Relaxed structures: ZnGaAlO4

In ZnGaAlO4, one Zn atom in 4 was replaced by Li or Ag. All runs used one cell of 28 atoms, in which the atoms and the lattice relaxed.

Li substituting for Zn in ZnGaAlO4 (Imma), 1 in 4, spin-polarized, relaxed in PBEsol (VASP):
28
Lattice="-5.749 0 0 0 -5.8481 0 0 0 8.2372" pbc="T T T"
Ga -2.875 -5.84 0.032
Ga -2.875 -2.932 0.032
O -4.211 -1.462 0.127
O -1.538 -1.462 0.127
Zn 0 -4.386 1.065
O -2.875 -2.738 1.976
O -2.875 -0.186 1.976
O 0 -2.737 2.123
Al -4.287 -1.462 2.061
Al -1.462 -1.462 2.061
O 0 -0.187 2.123
Li -2.875 -4.386 3.062
O -4.427 -1.462 3.982
O -1.322 -1.462 3.982
Ga 0 -5.823 4.104
Ga 0 -2.949 4.104
O -4.42 -4.386 4.275
O -1.329 -4.386 4.275
Zn -2.875 -1.462 5.167
O 0 -5.674 6.12
O 0 -3.098 6.12
Al -4.311 -4.386 6.164
Al -1.438 -4.386 6.164
O -2.875 -5.672 6.256
O -2.875 -3.1 6.256
Zn 0 -1.462 7.179
O -4.21 -4.386 8.085
O -1.539 -4.386 8.085

Ag substituting for Zn in ZnGaAlO4 (Imma), 1 in 4, spin-polarized, relaxed in PBEsol (VASP):
28
Lattice="-5.8047 0 0 0 -5.9009 0 0 0 8.3323" pbc="T T T"
O -4.254 -1.475 0.114
O -1.551 -1.475 0.114
Zn 0 -4.426 1.064
O -2.902 -2.68 1.924
O -2.902 -0.27 1.924
Al -4.373 -1.475 2.05
Al -1.432 -1.475 2.05
O 0 -2.768 2.161
O 0 -0.183 2.161
Ag -2.902 -4.426 3.091
O -4.466 -1.475 4.009
O -1.339 -1.475 4.009
Ga 0 -2.929 4.194
Ga 0 -0.021 4.194
O -4.547 -4.426 4.403
O -1.258 -4.426 4.403
Zn -2.902 -1.475 5.22
O 0 -5.728 6.214
O 0 -3.123 6.214
O -2.902 -5.714 6.319
Al -4.368 -4.426 6.287
Al -1.437 -4.426 6.287
O -2.902 -3.137 6.319
Zn 0 -1.475 7.271
O -4.233 -4.426 8.193
O -1.571 -4.426 8.193
Ga -2.902 -2.935 8.302
Ga -2.902 -0.015 8.302
